ScTiSnN (P63mc)

The starting structure is a calculated one from the Open Quantum Materials Database.

Structure relaxed by r2SCAN in our DFT code. Relaxed separately: PBEsol (our DFT code).

Computing times, on virtual CPUs of a shared AMD EPYC server
Method | k-points | One run
r2SCAN (our DFT code) | 13×13×3 | 58 s on 1 CPU
PBEsol (our DFT code) | 13×13×3 | 32 s on 1 CPU
mBEEF (VASP) | 13×13×3 | not given
MS2 (VASP) | 13×13×3 | not given
HSE06 (our DFT code) | 11×11×3 | 58 s on 6 CPUs
PBEsol+DMFT (w2dynamics) | 16×16×4 | not given
One run is the wall time to compute the 8-atom cell from scratch, at fixed geometry with those k-points, plus any analysis of its bands, orbitals and charges, which differs between methods. DMFT's k-points and times are for primitive cells, which can have fewer atoms, and one run covers its bands and all the iterations of its loop.

The resistivity is only the part that phonons cause in a perfect, ordered crystal, by the Boltzmann equation with harmonic phonons and no thermal expansion. In tests, half of 74 compounds measured 1.1 to 2 times r2SCAN's value, or 1.2 to 2.1 times PBEsol's, in part from their defects. A quarter measured more, carbides often several times as much, and a few about a third less than was computed. The mean over directions is the inverse of the mean conductivity, and is near a polycrystal's value.

data_ScTiSnN
_symmetry_space_group_name_H-M 'P63mc'
_symmetry_Int_Tables_number 186
_cell_length_a 3.203
_cell_length_b 3.203
_cell_length_c 13.988
_cell_angle_alpha 90
_cell_angle_beta 90
_cell_angle_gamma 120
loop_
_atom_site_label
_atom_site_fract_x
_atom_site_fract_y
_atom_site_fract_z
N1 0 0 0.4148
Sc1 0.3333 0.6667 0.0002
Ti1 0.3333 0.6667 0.3378
Sn1 0.6667 0.3333 0.1754

Property | Method and value
Formation energy (eV/atom) | r2SCAN gives −1.285, PBEsol gives −1.317
Volume per atom (Å³) | r2SCAN gives 15.53, PBEsol gives 15.17
Resistivity from phonons at 300 K (mean over directions), in μΩ cm | r2SCAN gives 20.1, PBEsol gives 17.8
Bulk modulus (GPa) | PBEsol gives 136

It has no band gap in r2SCAN, and the states at the Fermi level are mainly Ti d and Sc d. It has none in HSE06 either. Dynamical mean-field theory (PBEsol+DMFT in w2dynamics; U = 4.6 eV and J = 0.57 eV on Ti d; a static U of 6 eV on N p) describes the paramagnet at 600 K. Such results depend on U and J, and some true Mott insulators stay metals. The paramagnet is a Fermi liquid. It has a mass enhancement of 1.1 and no large unscreened d moment.

At 0 K, r2SCAN finds no imaginary vibration in a supercell of 400 atoms.